Na6Mn2C2AsPO14 (Pm)

Na6Mn2C2AsPO14 was built from Na3MnCPO7 (P21/m) by replacing 50% of the P by As in an ordered pattern.

How was it computed?
Structure relaxed by PBEsol in the program GPAW. Also run on that structure: the hybrid HSE06 (VASP).

Computing times, on virtual CPUs of a shared server
Method | k-points | One run
PBEsol (GPAW) | 4×3×2 | 6 min on 8 CPUs
r2SCAN (VASP) | 4×3×2 | not given
HSE06 (VASP) | 2×2×1 | not given
One run is the wall time to compute the 26-atom cell from scratch, at fixed geometry with those k-points, plus any analysis of its bands, orbitals and charges, which differs between methods.

The formation energy's elemental references include diamond-cubic C, antiferromagnetic fcc Mn and orthorhombic P. Bulk Na6Mn2C2AsPO14 was computed with parallel spins. At its relaxed geometry under PBEsol, one antiparallel start ends within 15 meV per magnetic atom, so the true order is left open.

Where are the atoms?
The crystal is monoclinic (Pm). Its primitive cell in fractional coordinates:
a, b, c = 5.156, 6.83, 9.062 Å; α, β, γ = 90°, 89.65°, 90°
C 0.2609 0.25 0.0604
C 0.735 0.75 0.9408
O 0.0339 0.25 0.122
O 0.9615 0.75 0.8781
O 0.4664 0.25 0.1418
O 0.5309 0.75 0.8575
O 0.2825 0.25 0.9181
O 0.7125 0.75 0.0824
O 0.2158 0.9482 0.3065
O 0.7775 0.4334 0.6826
O 0.7775 0.0666 0.6826
O 0.2158 0.5518 0.3065
O 0.1699 0.75 0.5852
O 0.8298 0.25 0.4335
O 0.3983 0.25 0.5681
O 0.6343 0.75 0.4309
Na 0.2465 0.4948 0.7439
Na 0.7545 0.0045 0.2557
Na 0.7545 0.4955 0.2557
Na 0.2465 0.0052 0.7439
Na 0.2394 0.75 0.0792
Na 0.7569 0.25 0.9165
As 0.3016 0.75 0.4118
P 0.7009 0.25 0.5893
Mn 0.224 0.25 0.3618
Mn 0.7729 0.75 0.6452

What does the calculation predict?
Band gap (eV): PBEsol gives 1.40, HSE06 gives 3.91
Formation energy (eV/atom): PBEsol gives −1.779
Spin moment per atom (μB): PBEsol gives 0.38, HSE06 gives 0.38
Volume per atom (Å³): PBEsol gives 12.28

In PBEsol the valence edge is mainly Mn d and O p.

What is known of its stability?
At 0 K, the machine-learned potential PET-OMat-S finds almost no stiffness against one strain.